Relaxed structures: Y4Rh3Pd

In Y4Rh3Pd, every Rh atom was replaced by Ru, Ir or Pt. Each began in the structure of Y4Rh3Pd, and the atoms and the lattice relaxed within its symmetry.

Y4Rh3Pd (P4/mmm), relaxed in LDA (VASP):
{"group": "P4/mmm", "cell": {"a": 4.741, "c": 6.815}, "sites": [["Pd", "1d", 0.5, 0.5, 0.5], ["Rh", "1a", 0, 0, 0], ["Rh", "1b", 0, 0, 0.5], ["Rh", "1c", 0.5, 0.5, 0], ["Y", "4i", 0, 0.5, 0.2469]]}

Y4Rh3Pd (P4/mmm), relaxed in rMS-RPBEl (VASP):
{"group": "P4/mmm", "cell": {"a": 4.848, "c": 6.977}, "sites": [["Pd", "1d", 0.5, 0.5, 0.5], ["Rh", "1a", 0, 0, 0], ["Rh", "1b", 0, 0, 0.5], ["Rh", "1c", 0.5, 0.5, 0], ["Y", "4i", 0, 0.5, 0.247]]}

Y4Rh3Pd (P4/mmm), relaxed in HISS (our DFT code):
{"group": "P4/mmm", "cell": {"a": 4.796, "c": 7.027}, "sites": [["Pd", "1d", 0.5, 0.5, 0.5], ["Rh", "1a", 0, 0, 0], ["Rh", "1b", 0, 0, 0.5], ["Rh", "1c", 0.5, 0.5, 0], ["Y", "4i", 0, 0.5, 0.2471]]}

Y4Ru3Pd (P4/mmm), relaxed in PBEsol (our DFT code):
{"group": "P4/mmm", "cell": {"a": 4.778, "c": 6.751}, "sites": [["Pd", "1d", 0.5, 0.5, 0.5], ["Ru", "1a", 0, 0, 0], ["Ru", "1b", 0, 0, 0.5], ["Ru", "1c", 0.5, 0.5, 0], ["Y", "4i", 0, 0.5, 0.2453]]}

Y4Ru3Pd (P4/mmm), relaxed in LDA (VASP):
{"group": "P4/mmm", "cell": {"a": 4.733, "c": 6.687}, "sites": [["Pd", "1d", 0.5, 0.5, 0.5], ["Ru", "1a", 0, 0, 0], ["Ru", "1b", 0, 0, 0.5], ["Ru", "1c", 0.5, 0.5, 0], ["Y", "4i", 0, 0.5, 0.2455]]}

Y4Ru3Pd (P4/mmm), relaxed in rMS-RPBEl (VASP):
{"group": "P4/mmm", "cell": {"a": 4.843, "c": 6.845}, "sites": [["Pd", "1d", 0.5, 0.5, 0.5], ["Ru", "1a", 0, 0, 0], ["Ru", "1b", 0, 0, 0.5], ["Ru", "1c", 0.5, 0.5, 0], ["Y", "4i", 0, 0.5, 0.2453]]}

Y4Ru3Pd (P4/mmm), relaxed in r2SCAN+SOC (our DFT code):
{"group": "P4/mmm", "cell": {"a": 4.827, "c": 6.829}, "sites": [["Pd", "1d", 0.5, 0.5, 0.5], ["Ru", "1a", 0, 0, 0], ["Ru", "1b", 0, 0, 0.5], ["Ru", "1c", 0.5, 0.5, 0], ["Y", "4i", 0, 0.5, 0.2451]]}

Y4Ru3Pd (P4/mmm), relaxed in HISS (our DFT code):
{"group": "P4/mmm", "cell": {"a": 4.824, "c": 6.806}, "sites": [["Pd", "1d", 0.5, 0.5, 0.5], ["Ru", "1a", 0, 0, 0], ["Ru", "1b", 0, 0, 0.5], ["Ru", "1c", 0.5, 0.5, 0], ["Y", "4i", 0, 0.5, 0.2441]]}

Y4Ru3Pd (P4/mmm), relaxed in HSE06 (our DFT code):
{"group": "P4/mmm", "cell": {"a": 4.825, "c": 6.798}, "sites": [["Pd", "1d", 0.5, 0.5, 0.5], ["Ru", "1a", 0, 0, 0], ["Ru", "1b", 0, 0, 0.5], ["Ru", "1c", 0.5, 0.5, 0], ["Y", "4i", 0, 0.5, 0.2445]]}

Y4Ir3Pd (P4/mmm), relaxed in PBEsol (our DFT code):
{"group": "P4/mmm", "cell": {"a": 4.765, "c": 6.937}, "sites": [["Ir", "1a", 0, 0, 0], ["Ir", "1b", 0, 0, 0.5], ["Ir", "1c", 0.5, 0.5, 0], ["Pd", "1d", 0.5, 0.5, 0.5], ["Y", "4i", 0, 0.5, 0.2468]]}

Y4Ir3Pd (P4/mmm), relaxed in LDA (VASP):
{"group": "P4/mmm", "cell": {"a": 4.726, "c": 6.888}, "sites": [["Ir", "1a", 0, 0, 0], ["Ir", "1b", 0, 0, 0.5], ["Ir", "1c", 0.5, 0.5, 0], ["Pd", "1d", 0.5, 0.5, 0.5], ["Y", "4i", 0, 0.5, 0.2471]]}

Y4Ir3Pd (P4/mmm), relaxed in rMS-RPBEl (VASP):
{"group": "P4/mmm", "cell": {"a": 4.818, "c": 7.002}, "sites": [["Ir", "1a", 0, 0, 0], ["Ir", "1b", 0, 0, 0.5], ["Ir", "1c", 0.5, 0.5, 0], ["Pd", "1d", 0.5, 0.5, 0.5], ["Y", "4i", 0, 0.5, 0.2464]]}

Y4Ir3Pd (P4/mmm), relaxed in r2SCAN+SOC (our DFT code):
{"group": "P4/mmm", "cell": {"a": 4.812, "c": 7.0}, "sites": [["Ir", "1a", 0, 0, 0], ["Ir", "1b", 0, 0, 0.5], ["Ir", "1c", 0.5, 0.5, 0], ["Pd", "1d", 0.5, 0.5, 0.5], ["Y", "4i", 0, 0.5, 0.247]]}

Y4Ir3Pd (P4/mmm), relaxed in HISS (our DFT code):
{"group": "P4/mmm", "cell": {"a": 4.757, "c": 7.089}, "sites": [["Ir", "1a", 0, 0, 0], ["Ir", "1b", 0, 0, 0.5], ["Ir", "1c", 0.5, 0.5, 0], ["Pd", "1d", 0.5, 0.5, 0.5], ["Y", "4i", 0, 0.5, 0.2476]]}

Y4Ir3Pd (P4/mmm), relaxed in HSE06 (our DFT code):
{"group": "P4/mmm", "cell": {"a": 4.769, "c": 7.075}, "sites": [["Ir", "1a", 0, 0, 0], ["Ir", "1b", 0, 0, 0.5], ["Ir", "1c", 0.5, 0.5, 0], ["Pd", "1d", 0.5, 0.5, 0.5], ["Y", "4i", 0, 0.5, 0.2474]]}

Y4Pt3Pd (P4/mmm), relaxed in PBEsol (our DFT code):
{"group": "P4/mmm", "cell": {"a": 4.873, "c": 6.938}, "sites": [["Pd", "1d", 0.5, 0.5, 0.5], ["Pt", "1a", 0, 0, 0], ["Pt", "1b", 0, 0, 0.5], ["Pt", "1c", 0.5, 0.5, 0], ["Y", "4i", 0, 0.5, 0.2485]]}

Y4Pt3Pd (P4/mmm), relaxed in LDA (VASP):
{"group": "P4/mmm", "cell": {"a": 4.828, "c": 6.891}, "sites": [["Pd", "1d", 0.5, 0.5, 0.5], ["Pt", "1a", 0, 0, 0], ["Pt", "1b", 0, 0, 0.5], ["Pt", "1c", 0.5, 0.5, 0], ["Y", "4i", 0, 0.5, 0.2488]]}

Y4Pt3Pd (P4/mmm), relaxed in rMS-RPBEl (VASP):
{"group": "P4/mmm", "cell": {"a": 4.934, "c": 7.003}, "sites": [["Pd", "1d", 0.5, 0.5, 0.5], ["Pt", "1a", 0, 0, 0], ["Pt", "1b", 0, 0, 0.5], ["Pt", "1c", 0.5, 0.5, 0], ["Y", "4i", 0, 0.5, 0.2483]]}

Y4Pt3Pd (P4/mmm), relaxed in r2SCAN+SOC (our DFT code):
{"group": "P4/mmm", "cell": {"a": 4.914, "c": 7.003}, "sites": [["Pd", "1d", 0.5, 0.5, 0.5], ["Pt", "1a", 0, 0, 0], ["Pt", "1b", 0, 0, 0.5], ["Pt", "1c", 0.5, 0.5, 0], ["Y", "4i", 0, 0.5, 0.2482]]}

Y4Pt3Pd (P4/mmm), relaxed in HISS (our DFT code):
{"group": "P4/mmm", "cell": {"a": 4.964, "c": 6.878}, "sites": [["Pd", "1d", 0.5, 0.5, 0.5], ["Pt", "1a", 0, 0, 0], ["Pt", "1b", 0, 0, 0.5], ["Pt", "1c", 0.5, 0.5, 0], ["Y", "4i", 0, 0.5, 0.2483]]}

Y4Pt3Pd (P4/mmm), relaxed in HSE06 (our DFT code):
{"group": "P4/mmm", "cell": {"a": 4.96, "c": 6.889}, "sites": [["Pd", "1d", 0.5, 0.5, 0.5], ["Pt", "1a", 0, 0, 0], ["Pt", "1b", 0, 0, 0.5], ["Pt", "1c", 0.5, 0.5, 0], ["Y", "4i", 0, 0.5, 0.2484]]}
